Relaxed structures: CsCaBr3

In CsCaBr3, every Cs atom was replaced by Li, Na or Tl. Each began in the structure of CsCaBr3, and the atoms and the lattice relaxed within its symmetry.

LiCaBr3 (Pm-3m), unstable to distortion according to a learned potential, relaxed in r2SCAN (VASP):
{"group": "Pm-3m", "cell": {"a": 5.64}, "sites": [["Br", "3c", 0, 0.5, 0.5], ["Ca", "1b", 0.5, 0.5, 0.5], ["Li", "1a", 0, 0, 0]]}

LiCaBr3 (Pm-3m), unstable to distortion according to a learned potential, relaxed in PBEsol (Quantum ESPRESSO):
{"group": "Pm-3m", "cell": {"a": 5.564}, "sites": [["Br", "3c", 0, 0.5, 0.5], ["Ca", "1b", 0.5, 0.5, 0.5], ["Li", "1a", 0, 0, 0]]}

NaCaBr3 (Pm-3m), unstable to distortion according to a learned potential, relaxed in r2SCAN (VASP):
{"group": "Pm-3m", "cell": {"a": 5.646}, "sites": [["Br", "3c", 0, 0.5, 0.5], ["Ca", "1b", 0.5, 0.5, 0.5], ["Na", "1a", 0, 0, 0]]}

NaCaBr3 (Pm-3m), unstable to distortion according to a learned potential, relaxed in PBEsol (Quantum ESPRESSO):
{"group": "Pm-3m", "cell": {"a": 5.577}, "sites": [["Br", "3c", 0, 0.5, 0.5], ["Ca", "1b", 0.5, 0.5, 0.5], ["Na", "1a", 0, 0, 0]]}

TlCaBr3 (Pm-3m), unstable to distortion according to a learned potential, relaxed in r2SCAN (VASP):
{"group": "Pm-3m", "cell": {"a": 5.638}, "sites": [["Br", "3c", 0, 0.5, 0.5], ["Ca", "1b", 0.5, 0.5, 0.5], ["Tl", "1a", 0, 0, 0]]}

TlCaBr3 (Pm-3m), unstable to distortion according to a learned potential, relaxed in PBEsol (Quantum ESPRESSO):
{"group": "Pm-3m", "cell": {"a": 5.558}, "sites": [["Br", "3c", 0, 0.5, 0.5], ["Ca", "1b", 0.5, 0.5, 0.5], ["Tl", "1a", 0, 0, 0]]}

TlCaBr3 (Pm-3m), held on the lattice of CsCaBr3, relaxed in r2SCAN (VASP):
{"group": "Pm-3m", "cell": {"a": 5.714}, "sites": [["Br", "3c", 0, 0.5, 0.5], ["Ca", "1b", 0.5, 0.5, 0.5], ["Tl", "1a", 0, 0, 0]]}

TlCaBr3 (Pm-3m), held on the lattice of CsCaBr3, relaxed in PBEsol (Quantum ESPRESSO):
{"group": "Pm-3m", "cell": {"a": 5.637}, "sites": [["Br", "3c", 0, 0.5, 0.5], ["Ca", "1b", 0.5, 0.5, 0.5], ["Tl", "1a", 0, 0, 0]]}
